Relaxed structures: BaTiO3

Superlattices of BaTiO3 and BaZrO3 were built with (10-10) interfaces. Each has n planes of Ti and then n of Zr, and n was varied. Each stands free: its atoms and lattice relaxed, so the two kinds of layer share one in-plane lattice. The two pure crystals are given unstrained, in the same structure.

Ba2ZrTiO6 (P4mm), 1 + 1 superlattice, relaxed in HSE06 (VASP):
{"group": "P4mm", "cell": {"a": 5.746, "c": 4.192}, "sites": [["Ba", "2c", 0, 0.5, 0.0063], ["O", "1a", 0, 0, 0.9613], ["O", "1b", 0.5, 0.5, 0.9912], ["O", "4d", 0.2419, 0.2419, 0.4852], ["Ti", "1a", 0, 0, 0.5349], ["Zr", "1b", 0.5, 0.5, 0.4957]]}

Ba2ZrTiO6 (P4mm), 1 + 1 superlattice, relaxed in PBEsol (VASP):
{"group": "P4mm", "cell": {"a": 5.734, "c": 4.167}, "sites": [["Ba", "2c", 0, 0.5, 0.006], ["O", "1a", 0, 0, 0.9676], ["O", "1b", 0.5, 0.5, 0.9913], ["O", "4d", 0.2419, 0.2419, 0.4843], ["Ti", "1a", 0, 0, 0.5327], ["Zr", "1b", 0.5, 0.5, 0.4956]]}

Ba2ZrTiO6 (P4mm), 1 + 1 superlattice, relaxed in r2SCAN (VASP):
{"group": "P4mm", "cell": {"a": 5.77, "c": 4.194}, "sites": [["Ba", "2c", 0, 0.5, 0.9955], ["O", "1a", 0, 0, 0.0087], ["O", "1b", 0.5, 0.5, 0.0347], ["O", "4d", 0.258, 0.258, 0.5143], ["Ti", "1b", 0.5, 0.5, 0.4675], ["Zr", "1a", 0, 0, 0.5047]]}

Ba2ZrTiO6 (Cmcm), 2 + 2 superlattice, relaxed in HSE06 (VASP):
{"group": "Cmcm", "cell": {"a": 8.157, "b": 11.572, "c": 5.774}, "sites": [["Ba", "8g", 0.245, 0.3769, 0.75], ["O", "4a", 0, 0, 0], ["O", "4b", 0, 0.5, 0], ["O", "8f", 0, 0.257, 0.0076], ["O", "8g", 0.2417, 0.3754, 0.25], ["Ti", "4c", 0, 0.3767, 0.25], ["Zr", "4c", 0, 0.1286, 0.75]]}

Ba2ZrTiO6 (Cmcm), 2 + 2 superlattice, relaxed in PBEsol (VASP):
{"group": "Cmcm", "cell": {"a": 8.141, "b": 11.545, "c": 5.76}, "sites": [["Ba", "8g", 0.2457, 0.1233, 0.25], ["O", "4a", 0, 0, 0], ["O", "4b", 0, 0.5, 0], ["O", "8f", 0, 0.243, 0.5075], ["O", "8g", 0.2419, 0.1244, 0.75], ["Ti", "4c", 0, 0.1226, 0.75], ["Zr", "4c", 0, 0.3711, 0.25]]}

Ba2ZrTiO6 (Cmcm), 2 + 2 superlattice, relaxed in r2SCAN (VASP):
{"group": "Cmcm", "cell": {"a": 8.19, "b": 11.615, "c": 5.796}, "sites": [["Ba", "8g", 0.2456, 0.1234, 0.25], ["O", "4a", 0, 0, 0], ["O", "4b", 0, 0.5, 0], ["O", "8f", 0, 0.2432, 0.5075], ["O", "8g", 0.242, 0.1246, 0.75], ["Ti", "4c", 0, 0.123, 0.75], ["Zr", "4c", 0, 0.3714, 0.25]]}
